Orthorhombic La2YSnSb from first principles

La2YSnSb was built from La2YSb2 (P4/mbm) by replacing 50% of the Sb by P in an ordered pattern, then replacing P by Sn.

Method
The geometry is from r2SCAN (VASP, 450 eV cutoff) under symmetry constraints. Values from PBEsol (VASP) and the machine-learned potential PET-MAD-S 1.6 follow a separate relaxation.

Computing times, on virtual CPUs of a shared Intel Xeon server
Method | k-points | One run
r2SCAN (VASP) | 4×4×8 | 8 min on 16 CPUs
PBEsol (VASP) | 4×4×8 | 4.2 min on 8 CPUs
PET-MAD-S 1.6 | n/a | under 1 s on 1 CPU
One run is the wall time to compute the 10-atom cell from scratch, at fixed geometry with those k-points, plus any analysis of its bands, orbitals and charges, which differs between methods.

The density of states is a broadened average over interpolated bands, and can be 20% or more from the value at the Fermi level itself.

Structure
The crystal is orthorhombic (Pmc21). Its primitive cell in POSCAR format:
La2YSnSb
1.0
8.425 0 0
0 8.4254 0
0 0 4.5205
Y Sn Sb La
2 2 2 4
Direct
0.0027 0.0004 0.5
0.4973 0.5004 0.5
0.347 0.8466 0.5
0.153 0.3466 0.5
0.6527 0.1523 0.5
0.8473 0.6523 0.5
0.1545 0.6539 0
0.8487 0.3469 0
0.3455 0.1539 0
0.6513 0.8469 0

Stability
At 0 K, PET-MAD-S 1.6 finds no imaginary vibration in a supercell of 80 atoms.

Properties
Property | Method and value
Formation energy (eV/atom) | r2SCAN gives −1.072, PBEsol gives −0.935, PET-MAD-S 1.6 gives −1.046
Volume per atom (Å³) | r2SCAN gives 32.09, PBEsol gives 30.47, PET-MAD-S 1.6 gives 32.22
Bulk modulus (GPa) | PET-MAD-S 1.6 gives 51
Density of states at E_F (states/eV per atom) | r2SCAN gives 0.23, PBEsol gives 0.41

It has no band gap in r2SCAN, and the states at the Fermi level are mainly La d and Y d. PBEsol in the program GPAW has no result, as it didn't converge within the allowed steps.